Nb4Cu3 (P6/mmm)

The starting structure is a calculated one from the Open Quantum Materials Database.

Method
Our DFT code relaxed the cell in r2SCAN, with our DFT code's soft PAW datasets, plane waves to 500 eV, Gaussian smearing of 0.1 eV. That geometry also served for the hybrid HSE06 (our DFT code). A copy was also relaxed with PBEsol (our DFT code).

Computing times, on virtual CPUs of a shared AMD EPYC server
Method | k-points | One run
r2SCAN (our DFT code) | 9×9×8 | 44 s on 1 CPU
r2SCAN (VASP) | 9×9×8 | not given
PBEsol (our DFT code) | 9×9×8 | 32 s on 1 CPU
LAK (VASP) | 9×9×8 | not given
TASK (VASP) | 9×9×8 | not given
HSE06 (our DFT code) | 7×7×7 | 37 s on 6 CPUs
PBEsol+DMFT (w2dynamics) | 12×12×10 | not given
One run is the wall time to compute the 7-atom cell from scratch, at fixed geometry with those k-points, plus any analysis of its bands, orbitals and charges, which differs between methods. DMFT's k-points and times are for primitive cells, which can have fewer atoms, and one run covers its bands and all the iterations of its loop.

The resistivity is only the part that phonons cause in a perfect, ordered crystal, by the Boltzmann equation with harmonic phonons and no thermal expansion. In tests, half of 74 compounds measured 1.1 to 2 times r2SCAN's value, or 1.2 to 2.1 times PBEsol's, in part from their defects. A quarter measured more, carbides often several times as much, and a few about a third less than was computed. The mean over directions is the inverse of the mean conductivity, and is near a polycrystal's value. HSE06 tends to make a metal's bands too wide and its moments too large, so a GGA is often nearer to measurement. The density of states is a broadened average over interpolated bands, and can be 20% or more from the value at the Fermi level itself.

Structure
{"space_group": "P6/mmm (No. 191)", "abc_angstrom": [4.944, 4.944, 5.026], "angles": [90, 90, 120], "sites": [["Cu", "3g", 0, 0.5, 0.5], ["Nb", "2c", 0.3333, 0.6667, 0], ["Nb", "2e", 0, 0, 0.2398]]}

Properties
Formation energy (eV/atom): r2SCAN gives 0.013, PBEsol gives 0.014
Volume per atom (Å³): r2SCAN gives 15.20, PBEsol gives 14.87
Resistivity from phonons at 300 K (mean over directions), in μΩ cm: PBEsol gives 41.9
Bulk modulus (GPa): PBEsol gives 188
Density of states at E_F (states/eV per atom): r2SCAN gives 0.86, HSE06 gives 0.70, PBEsol gives 0.91

It has no band gap in r2SCAN, and the states at the Fermi level are mainly Nb d. It has none in HSE06 either. Dynamical mean-field theory (PBEsol+DMFT in w2dynamics; U = 3 eV and J = 0.48 eV on Nb d) describes the paramagnet at 600 K. Such results depend on U and J. The paramagnet is a Fermi liquid. It has a mass enhancement of 1.1 and no large unscreened d moment.

Stability
At 0 K, PBEsol finds no imaginary vibration in a supercell of 126 atoms.